Orthorhombic V9Ti2Re from first principles

This crystal was built from V3Cr (P4/mmm) by replacing Cr by Re, then replacing 66.7% of the Re by Ti in an ordered pattern.

Method
The geometry is from PBEsol (our DFT code, 420 eV cutoff) under symmetry constraints. Values from the hybrid HSE06 (our DFT code), the machine-learned potential PET-OMat-S and r2SCAN (our DFT code) follow a separate relaxation.

Computing times, on virtual CPUs of a shared Intel Xeon server
Method | k-points | One run
PBEsol (our DFT code) | 7×5×7 | 1.7 min on 1 CPU
OFR2 (VASP) | 7×5×7 | not given
r2SCAN (our DFT code) | 7×5×7 | 1.9 min on 1 CPU
HSE06 (our DFT code) | 7×5×7 | 2.1 min on 8 CPUs
PET-OMat-S | n/a | under 1 s on 1 CPU
One run is the wall time to compute the 12-atom cell from scratch, at fixed geometry with those k-points, plus any analysis of its bands, orbitals and charges, which differs between methods.

HSE06 tends to make a metal's bands too wide and its moments too large, so a GGA is often nearer to measurement. The density of states is a broadened average over interpolated bands, and can be 20% or more from the value at the Fermi level itself.

Properties
Formation energy (eV/atom): PBEsol gives −0.057, HSE06 gives −0.072, PET-OMat-S gives −0.053, r2SCAN gives −0.064
Volume per atom (Å³): PBEsol gives 13.56, HSE06 gives 13.75, PET-OMat-S gives 14.08, r2SCAN gives 13.91
Bulk modulus (GPa): PBEsol gives 192, PET-OMat-S gives 161, r2SCAN gives 188
Density of states within 0.4 eV of E_F (states/eV per atom): PBEsol gives 1.46, HSE06 gives 1.00, r2SCAN gives 1.40
Shear modulus (GPa): PBEsol gives 41, PET-OMat-S gives 22, r2SCAN gives 36
Debye temperature from elasticity (K): PBEsol gives 330, PET-OMat-S gives 244, r2SCAN gives 310

It has no band gap in PBEsol, and the states at the Fermi level are mainly V d. It has none in HSE06 either.

Stability
At 0 K, PBEsol finds no imaginary vibration at the zone centre.

Structure
The crystal is orthorhombic, Cmmm (No. 65), with a = 4.212 Å, b = 12.893 Å, c = 5.993 Å. Its sites are V 4i (0, 0.3327, 0), 2a (0, 0, 0), 8n (0, 0.1604, 0.237), 4l (0, 1/2, 0.246); Ti 4j (0, 0.3294, 1/2); Re 2d (0, 0, 1/2).